Relaxed structures: MoSTe

A second layer was laid on a sheet of MoSTe, in different stackings. The atoms and the in-plane lattice relaxed, and the threefold axis kept the layers from sliding.

A sheet of MoSTe, two layers, parallel, S over Mo, relaxed in PBE+D3(BJ) (GPAW):
6
Lattice="3.3202 0 0 -1.6601 2.8753 0 0 0 22.7772" pbc="T T F"
S 0 0 6.516
Mo 0 1.917 7.997
Te 0 0 9.903
S 0 1.917 12.875
Mo 1.66 0.958 14.355
Te 0 1.917 16.261

A sheet of MoSTe, two layers, parallel, S over Te, relaxed in PBE+D3(BJ) (GPAW):
6
Lattice="3.3181 0 0 -1.659 2.8735 0 0 0 23.4772" pbc="T T F"
S 0 0 6.513
Mo 0 1.916 7.994
Te 0 0 9.904
S 0 0 13.576
Mo 0 1.916 15.055
Te 0 0 16.964

A sheet of MoSTe, two layers, parallel, S over a hollow, relaxed in PBE+D3(BJ) (GPAW):
6
Lattice="3.3209 0 0 -1.6604 2.876 0 0 0 22.7772" pbc="T T F"
S 0 0 6.456
Mo 0 1.917 7.936
Te 0 0 9.841
S 1.66 0.959 12.936
Mo 0 0 14.416
Te 1.66 0.959 16.321

A sheet of MoSTe, two layers, turned 180°, S over Te, relaxed in PBE+D3(BJ) (GPAW):
6
Lattice="3.3184 0 0 -1.6592 2.8738 0 0 0 23.4772" pbc="T T F"
S 0 0 6.528
Mo 0 1.916 8.009
Te 0 0 9.919
S 0 0 13.561
Mo 1.659 0.958 15.04
Te 0 0 16.948
